Computed properties of In3Ga2Sb5 (P4/mmm)

The starting structure is that of InSb (Pm-3m), with 2/5 of the In replaced by Ga in one ordered arrangement.

Method
The geometry is from PBEsol (VASP, 450 eV cutoff) under symmetry constraints. Single-point runs followed with the hybrid HSE06 (VASP). Values from r2SCAN (VASP) follow a separate relaxation.

Computing times, on virtual CPUs of a shared Intel Xeon server
Method | k-points | One run
PBEsol (VASP) | 8×8×2 | 4.6 min on 1 CPU
SCAN+rVV10 (VASP) | 8×8×2 | 18 min on 1 CPU
r2SCAN (VASP) | 8×8×2 | 2.7 min on 4 CPUs
HSE06 (VASP) | 8×8×2 | 18 min on 16 CPUs
One run is the wall time to compute the 10-atom cell from scratch, at fixed geometry with those k-points, plus any analysis of its bands, orbitals and charges, which differs between methods. HSE06 (VASP) takes its exact exchange from every second k-point along each axis.

A machine-learned potential finds that this structure, once disturbed, distorts and gains at least 75 meV per atom. HSE06 tends to make a metal's bands too wide and its moments too large, so a GGA is often nearer to measurement. The density of states is a broadened average over interpolated bands, and can be 20% or more from the value at the Fermi level itself.

Structure
data_In3Ga2Sb5
_symmetry_space_group_name_H-M 'P4/mmm'
_symmetry_Int_Tables_number 123
_cell_length_a 3.636
_cell_length_b 3.636
_cell_length_c 18.67
_cell_angle_alpha 90
_cell_angle_beta 90
_cell_angle_gamma 90
loop_
_atom_site_label
_atom_site_fract_x
_atom_site_fract_y
_atom_site_fract_z
Ga1 0 0 0.1961
In1 0 0 0
In2 0 0 0.3938
Sb1 0.5 0.5 0.1099
Sb2 0.5 0.5 0.2816
Sb3 0.5 0.5 0.5

Stability
In PBEsol it is unstable against its elements.

Properties
Property | Method and value
Formation energy (eV/atom) | PBEsol gives 0.081, r2SCAN gives 0.168
Volume per atom (Å³) | PBEsol gives 24.68, r2SCAN gives 26.15
Density of states at E_F (states/eV per atom) | PBEsol gives 0.53, HSE06 gives 0.44, r2SCAN gives 0.47

It has no band gap in PBEsol. It has none in HSE06 either. The machine-learned potential PET-OMAD-S has no result, as it relaxes the parent to another structure.